ZrSc2RhCu2Al3 (Amm2)

This crystal was built from Zr3RhCu2Al3 (P-62m) by replacing 66.7% of the Zr by Sc in an ordered pattern.

The geometry is from r2SCAN (VASP, 500 eV cutoff) under symmetry constraints. Single-point runs followed with vdW-DF3-opt1 (Quantum ESPRESSO). Values from PBEsol (VASP) follow a separate relaxation.

Computing times, on virtual CPUs of a shared Intel Xeon server
Method | k-points | One run
r2SCAN (VASP) | 5×5×7 | not given
PBEsol (VASP) | 5×5×7 | not given
vdW-DF3-opt1 (Quantum ESPRESSO) | 5×5×7 | 3.6 min on 4 CPUs
One run is the wall time to compute the 9-atom cell from scratch, at fixed geometry with those k-points, plus any analysis of its bands, orbitals and charges, which differs between methods.

vdW-DF3-opt1 is a nonlocal van der Waals functional of the third generation, whose exchange and kernel were fitted together to molecular dimers. The density of states is a broadened average over interpolated bands, and can be 20% or more from the value at the Fermi level itself.

The crystal is orthorhombic (Amm2). Its primitive cell in fractional coordinates:
a, b, c = 6.98, 6.98, 3.6 Å; α, β, γ = 90°, 90°, 120.37°
Al 0.0028 0.2556 0.5
Al 0.2556 0.0028 0.5
Al 0.7437 0.7437 0.5
Cu 0.6668 0.3323 0.5
Cu 0.3323 0.6668 0.5
Sc 0.0003 0.5907 0
Sc 0.5907 0.0003 0
Zr 0.4123 0.4123 0
Rh 0.9956 0.9956 0

Property | Method and value
Formation energy (eV/atom) | r2SCAN gives −0.625, PBEsol gives −0.582
Volume per atom (Å³) | r2SCAN gives 16.81, PBEsol gives 16.52
Density of states within 0.4 eV of E_F (states/eV per atom) | r2SCAN gives 0.62, PBEsol gives 0.69, vdW-DF3-opt1 gives 0.70

It has no band gap in r2SCAN. The machine-learned potential MACE-MPA-0 has no result, as it relaxes the crystal to another structure.

Its r2SCAN energy of mixing from Zr3RhCu2Al3 and Sc3RhCu2Al3 in the P-62m structure is +13 meV/atom.